Crystal record: Gd2Ti2O5Te2 (I4/mmm)

The starting structure is that of Pr2Ti2O5S2 (I4/mmm), with Pr replaced by Gd, and S replaced by Te.

VASP relaxed the atoms and the lattice in PBE+U, with PBE PAW potentials (O, Ti_pv, Te, Gd), a 520 eV cutoff, Gaussian smearing of 0.05 eV, U = 6 eV on Gd f and 6×6×6 k-points along the computed cell's own vectors. The spins are collinear and spin–orbit coupling is left out, so no moment has an orbital part. An atom's moment is the part within a sphere round it, so the atoms' moments needn't add up to the cell's. In a test, a search of spin orders like the one below ended with antiparallel spins for three in four known antiferromagnets, and with parallel ones for seven in eight ferromagnets.

Computing times, on virtual CPUs of a shared Intel Xeon server
Method | k-points | Work | Runs | Total CPU time
PBE+U (VASP) | 6×6×6 | 1 cell of 11 atoms, relaxed | 12 | 15 h
A total includes any relaxation, mostly from another method's geometry, and further runs for band edges, spin states, other properties or references, whose cells and meshes can differ.

The atoms moved far, or the cell changed much in shape, as it relaxed. So its bonds may not be those of the starting structure. The PBE+U formation energy is against the pure elements, each relaxed by the same method. It includes the fitted corrections of Wang et al. (2021) that the Materials Project uses: −0.687 eV for each O and −0.422 eV for each Te. In a test on known compounds, such values lay typically 0.05 eV per atom from measured enthalpies, and over 0.18 in one case of ten. It doesn't show whether the crystal is stable against other compounds.

Net spin moment of the 11-atom cell: PBE+U gives 14.14 μB
Formation energy: PBE+U gives −3.029 eV/atom
Volume: PBE+U gives 18.97 Å³ per atom

In PBE+U the state given has parallel spins, and no gap or one of under 0.1 eV. Its spins started with sizes of 0.6 μB on Ti and 7 μB on Gd. The crystal was first relaxed from a start with parallel spins, and two other patterns of signs were then tried at that geometry. The first state is the one given. The nearest other had antiparallel spins that cancel, and lay within 1 meV per atom of Gd of it, above or below. So small a difference leaves the true order open. The relaxation kept the symmetry of the atoms and their starting spins. Any distortions of under 0.02 Å were then averaged out.

The crystal is tetragonal (I4/mmm). Its 11-atom cell in JSON:
{"lattice_angstrom": [[0.0, -3.8875, 0.0], [-3.8875, 0.0, 0.0], [1.9438, -1.9438, -13.8087]], "species": ["O", "O", "O", "O", "O", "Ti", "Ti", "Te", "Te", "Gd", "Gd"], "fractional": [[0.0817, 0.4183, 0.8366], [0.9183, 0.5817, 0.1634], [0.0, 0.0, 0.0], [0.4183, 0.0817, 0.1634], [0.5817, 0.9183, 0.8366], [0.0657, 0.9343, 0.8686], [0.9343, 0.0657, 0.1314], [0.8096, 0.1904, 0.3807], [0.1904, 0.8096, 0.6193], [0.6347, 0.3653, 0.7306], [0.3653, 0.6347, 0.2694]]}

Spin moments in μB, in the same order of atoms:
PBE+U: −0.01 −0.01 0.00 −0.01 −0.01 0.03 0.03 −0.02 −0.02 6.86 6.86